Relaxed structures: Nb8Ge

Films of Nb8Ge were cut with (010), (100) or (110) faces. Each has the bulk's composition, and bare surfaces. The in-plane lattice was held at the bulk's, and all atoms relaxed.

Nb8Ge (Fmmm), relaxed in r2SCAN+rVV10:
{"group": "Fmmm", "cell": {"a": 4.626, "b": 9.789, "c": 13.951}, "sites": [["Ge", "4a", 0, 0, 0], ["Nb", "8h", 0, 0.1701, 0.5], ["Nb", "8i", 0, 0, 0.3374], ["Nb", "16m", 0, 0.165, 0.1651]]}

The (010) surface of Nb8Ge (Fmmm), 9.7 Å film, relaxed in r2SCAN:
18
Lattice="7.3714 -0.003 0 -1.4574 4.4032 0 0 0 21.1511" pbc="T T F"
Nb 0 0 6.555
Nb 4.474 1.481 6.624
Nb 1.44 2.919 6.624
Nb 2.147 0.711 8.086
Nb 3.767 3.69 8.086
Ge -0.729 2.202 8.243
Nb 4.383 1.451 9.675
Nb 1.531 2.949 9.675
Nb 0 0 9.844
Nb -0.729 2.202 11.307
Nb 2.259 0.748 11.477
Nb 3.655 3.652 11.477
Ge 0 0 12.908
Nb 4.496 1.488 13.065
Nb 1.418 2.912 13.065
Nb 2.168 0.718 14.527
Nb 3.745 3.683 14.527
Nb -0.729 2.202 14.596

The (010) surface of Nb8Ge (Fmmm), 9.7 Å film, relaxed in PBEsol:
18
Lattice="7.3131 -0.0002 0 -1.4442 4.3634 0 0 0 21.1511" pbc="T T F"
Nb 0 0 6.591
Nb 4.402 1.457 6.654
Nb 1.467 2.906 6.654
Nb 2.132 0.706 8.118
Nb 3.737 3.658 8.118
Ge -0.722 2.182 8.236
Nb 4.355 1.441 9.693
Nb 1.514 2.922 9.693
Nb 0 0 9.84
Nb -0.722 2.182 11.311
Nb 2.236 0.74 11.458
Nb 3.633 3.623 11.458
Ge 0 0 12.915
Nb 4.459 1.476 13.033
Nb 1.41 2.887 13.033
Nb 2.189 0.725 14.497
Nb 3.68 3.639 14.497
Nb -0.722 2.182 14.56

The (010) surface of Nb8Ge (Fmmm), 9.7 Å film, relaxed in r2SCAN+rVV10:
18
Lattice="7.3493 -0.0037 0 -1.4535 4.3913 0 0 0 21.1511" pbc="T T F"
Nb 0 0 6.555
Nb 4.452 1.474 6.623
Nb 1.443 2.914 6.623
Nb 2.139 0.708 8.093
Nb 3.757 3.68 8.093
Ge -0.727 2.196 8.242
Nb 4.371 1.447 9.678
Nb 1.525 2.941 9.678
Nb 0 0 9.843
Nb -0.727 2.196 11.308
Nb 2.251 0.745 11.473
Nb 3.644 3.642 11.473
Ge 0 0 12.91
Nb 4.484 1.484 13.058
Nb 1.412 2.904 13.058
Nb 2.17 0.718 14.528
Nb 3.726 3.669 14.528
Nb -0.727 2.196 14.596

The (100) surface of Nb8Ge (Fmmm), 9.2 Å film, relaxed in r2SCAN:
36
Lattice="8.5451 0.0104 0 -2.9236 8.0294 0 0 0 19.8943" pbc="T T F"
Nb 3.916 1.323 6.55
Nb 0.971 1.388 6.508
Nb 5.723 3.907 6.55
Nb -0.101 4.133 6.55
Nb 1.705 6.716 6.55
Nb 4.651 6.651 6.508
Nb 6.714 1.291 6.558
Ge 2.811 4.02 6.645
Nb -1.092 6.749 6.558
Ge 0 0 8.83
Nb 5.734 0.013 8.765
Nb 1.813 2.593 8.774
Nb 4.692 2.704 8.762
Nb 7.578 2.65 8.765
Nb 0.929 5.335 8.762
Nb -1.956 5.39 8.765
Nb 3.808 5.446 8.774
Nb -0.112 8.027 8.765
Nb 6.664 1.326 11.132
Nb 0.997 1.426 11.12
Nb 3.778 1.38 11.13
Nb -0.001 4.022 11.13
Ge 2.811 4.02 11.064
Nb 5.622 4.018 11.13
Nb 4.624 6.613 11.12
Nb -1.042 6.714 11.132
Nb 1.843 6.66 11.13
Ge 0 0 13.249
Nb 5.633 0.123 13.344
Nb 4.642 2.739 13.337
Nb 7.44 2.707 13.344
Nb -1.818 5.333 13.344
Nb 0.979 5.3 13.337
Nb -0.011 7.917 13.344
Nb 1.84 2.632 13.386
Nb 3.782 5.408 13.386

The (100) surface of Nb8Ge (Fmmm), 9.2 Å film, relaxed in PBEsol:
36
Lattice="8.4719 0.0007 0 -2.9076 7.9574 0 0 0 19.8943" pbc="T T F"
Nb 0.961 1.374 6.547
Nb 4.604 6.584 6.547
Nb 3.868 1.307 6.578
Nb 6.641 1.281 6.579
Nb 5.664 3.877 6.578
Ge 2.782 3.979 6.641
Nb -0.1 4.081 6.578
Nb -1.077 6.677 6.579
Nb 1.697 6.651 6.578
Ge 0 0 8.842
Nb 5.681 0.009 8.78
Nb 1.797 2.57 8.785
Nb 7.506 2.619 8.78
Nb 4.647 2.675 8.774
Nb -1.942 5.339 8.78
Nb 0.918 5.283 8.774
Nb 3.767 5.388 8.785
Nb -0.117 7.949 8.78
Nb 6.608 1.304 11.121
Nb 0.985 1.409 11.109
Nb 3.748 1.361 11.115
Nb -0.008 3.987 11.115
Ge 2.782 3.979 11.052
Nb 5.573 3.971 11.115
Nb 4.579 6.549 11.109
Nb 1.817 6.597 11.115
Nb -1.043 6.654 11.121
Ge 0 0 13.253
Nb 5.59 0.103 13.316
Nb 1.822 2.605 13.347
Nb 4.613 2.699 13.315
Nb 7.386 2.673 13.316
Nb -1.822 5.285 13.316
Nb 0.951 5.259 13.315
Nb 3.743 5.353 13.347
Nb -0.025 7.855 13.316

The (100) surface of Nb8Ge (Fmmm), 9.2 Å film, relaxed in r2SCAN+rVV10:
36
Lattice="8.5213 0.0133 0 -2.9127 8.0081 0 0 0 19.8943" pbc="T T F"
Nb 0.97 1.388 6.511
Nb 4.638 6.633 6.511
Nb 3.903 1.324 6.552
Nb 6.695 1.29 6.558
Nb 5.705 3.901 6.552
Ge 2.804 4.011 6.647
Nb -0.097 4.12 6.552
Nb -1.087 6.731 6.558
Nb 1.706 6.698 6.552
Ge 0 0 8.829
Nb 5.718 0.016 8.77
Nb 1.811 2.59 8.779
Nb 7.557 2.645 8.77
Nb 4.679 2.7 8.766
Nb 0.93 5.321 8.766
Nb -1.948 5.376 8.77
Nb 3.798 5.432 8.779
Nb -0.109 8.006 8.77
Nb 6.647 1.324 11.128
Nb 0.994 1.421 11.116
Nb 3.769 1.378 11.125
Nb 0.001 4.013 11.125
Ge 2.804 4.011 11.066
Nb 5.608 4.008 11.125
Nb 1.84 6.643 11.125
Nb 4.615 6.6 11.116
Nb -1.038 6.697 11.128
Ge 0 0 13.248
Nb 5.62 0.123 13.342
Nb 4.63 2.734 13.336
Nb 7.423 2.7 13.342
Nb -1.814 5.321 13.342
Nb 0.978 5.288 13.336
Nb -0.012 7.898 13.342
Nb 1.834 2.623 13.383
Nb 3.775 5.399 13.383

The (110) surface of Nb8Ge (Fmmm), 8.3 Å film, relaxed in r2SCAN:
36
Lattice="13.9941 0 0 0 5.4257 0 0 0 20.6418" pbc="T T F"
Nb 4.561 2.945 6.759
Nb 9.433 2.945 6.759
Nb 2.571 4.509 7.124
Nb 11.423 4.509 7.124
Nb 0 2.745 7.196
Ge 6.997 4.451 7.491
Nb 0 0.005 7.779
Nb 4.68 0.433 7.91
Nb 9.314 0.433 7.91
Nb 6.997 1.845 8.328
Nb 2.313 1.984 8.52
Nb 11.681 1.984 8.52
Nb 4.72 3.439 9.315
Nb 9.274 3.439 9.315
Ge 0 3.465 9.727
Nb 2.364 4.891 9.918
Nb 11.63 4.891 9.918
Nb 6.997 5.041 10.244
Nb 0 0.844 10.398
Nb 4.633 0.994 10.724
Nb 9.361 0.994 10.724
Ge 6.997 2.42 10.914
Nb 2.277 2.447 11.327
Nb 11.717 2.447 11.327
Nb 4.684 3.901 12.122
Nb 9.31 3.901 12.122
Nb 0 4.04 12.314
Nb 2.317 0.026 12.731
Nb 11.677 0.026 12.731
Nb 6.997 0.454 12.863
Ge 0 1.434 13.151
Nb 6.997 3.14 13.446
Nb 4.426 1.377 13.518
Nb 9.568 1.377 13.518
Nb 2.436 2.94 13.883
Nb 11.558 2.94 13.883

The (110) surface of Nb8Ge (Fmmm), 8.3 Å film, relaxed in PBEsol:
36
Lattice="13.8853 0 0 0 5.3717 0 0 0 20.6418" pbc="T T F"
Nb 4.547 2.908 6.788
Nb 9.338 2.908 6.788
Nb 0 2.713 7.231
Nb 2.547 4.449 7.165
Nb 11.339 4.449 7.165
Ge 6.943 4.409 7.498
Nb 0 0.018 7.797
Nb 4.639 0.431 7.936
Nb 9.246 0.431 7.936
Nb 6.943 1.825 8.341
Nb 2.301 1.968 8.531
Nb 11.584 1.968 8.531
Nb 4.683 3.398 9.33
Nb 9.202 3.398 9.33
Ge 0 3.444 9.733
Nb 2.347 4.85 9.922
Nb 11.538 4.85 9.922
Nb 6.943 4.974 10.242
Nb 0 0.853 10.4
Nb 4.595 0.977 10.719
Nb 9.29 0.977 10.719
Ge 6.943 2.383 10.909
Nb 2.26 2.429 11.312
Nb 11.626 2.429 11.312
Nb 4.642 3.859 12.111
Nb 9.244 3.859 12.111
Nb 0 4.002 12.301
Nb 2.304 0.024 12.706
Nb 11.582 0.024 12.706
Nb 6.943 0.437 12.845
Ge 0 1.418 13.144
Nb 6.943 3.113 13.411
Nb 4.396 1.378 13.476
Nb 9.489 1.378 13.476
Nb 2.395 2.919 13.854
Nb 11.49 2.919 13.854

The (110) surface of Nb8Ge (Fmmm), 8.3 Å film, relaxed in r2SCAN+rVV10:
36
Lattice="13.9518 0 0 0 5.4128 0 0 0 20.6418" pbc="T T F"
Nb 4.548 2.936 6.759
Nb 9.404 2.936 6.759
Nb 2.559 4.502 7.126
Nb 11.392 4.502 7.126
Nb 0 2.742 7.191
Ge 6.976 4.438 7.493
Nb 0 0.008 7.78
Nb 4.666 0.434 7.914
Nb 9.286 0.434 7.914
Nb 6.976 1.842 8.334
Nb 2.304 1.981 8.524
Nb 11.648 1.981 8.524
Nb 4.706 3.43 9.316
Nb 9.246 3.43 9.316
Ge 0 3.456 9.724
Nb 2.356 4.878 9.92
Nb 11.595 4.878 9.92
Nb 6.976 5.028 10.24
Nb 0 0.843 10.402
Nb 4.619 0.993 10.722
Nb 9.332 0.993 10.722
Ge 6.976 2.416 10.918
Nb 2.27 2.441 11.326
Nb 11.682 2.441 11.326
Nb 4.672 3.89 12.118
Nb 9.28 3.89 12.118
Nb 0 4.03 12.308
Nb 2.31 0.024 12.728
Nb 11.642 0.024 12.728
Nb 6.976 0.451 12.862
Ge 0 1.433 13.149
Nb 4.417 1.369 13.516
Nb 9.535 1.369 13.516
Nb 6.976 3.129 13.451
Nb 2.428 2.935 13.883
Nb 11.524 2.935 13.883
